Crystal record: TiAlNbC3 (P2/m)

This crystal was modelled from TiTaNbC3 (P2/m; itself made from TaC by substitution) by replacing Ta by Al.

PBE: plane-wave DFT (GPAW), gave the structure
PET-OMat-S: machine-learned potential, relaxed for itself

Computing times, on virtual CPUs of a shared server
Method | k-points | One run
PBE (GPAW) | 6×10×4 | 2.8 min on 6 CPUs
SCAN (VASP) | 6×10×4 | not given
PET-OMat-S | n/a | under 1 s on 1 CPU
One run is the wall time to compute the 12-atom cell from scratch, at fixed geometry with those k-points, plus any analysis of its bands, orbitals and charges, which differs between methods.

The density of states is a broadened average over interpolated bands, and can be 20% or more from the value at the Fermi level itself. The formation energy's elemental references include diamond-cubic C.

The crystal is monoclinic (P2/m). Its primitive cell in JSON:
{"lattice_angstrom": [[5.382, 0.0, 0.0268], [0.0, 3.0957, 0.0], [0.0376, 0.0, 7.5337]], "species": ["C", "C", "C", "C", "C", "C", "Ti", "Ti", "Nb", "Nb", "Al", "Al"], "fractional": [[0.6688, 0.0, 0.8314], [0.167, 0.5, 0.8282], [0.0, 0.0, 0.5], [0.833, 0.5, 0.1718], [0.5, 0.5, 0.5], [0.3312, 0.0, 0.1686], [0.3264, 0.0, 0.658], [0.6736, 0.0, 0.342], [0.0, 0.0, 0.0], [0.5, 0.5, 0.0], [0.1662, 0.5, 0.3431], [0.8338, 0.5, 0.6569]]}

Formation energy (eV/atom): PBE gives −0.345, PET-OMat-S gives −0.291
Volume per atom (Å³): PBE gives 10.46, PET-OMat-S gives 10.55
Bulk modulus (GPa): PET-OMat-S gives 234
Density of states within 0.4 eV of E_F (states/eV per atom): PBE gives 0.23

It has no band gap in PBE, and the states at the Fermi level are mainly C p, Nb d and Ti d.

At 0 K, PET-OMat-S finds no imaginary vibration in a supercell of 48 atoms.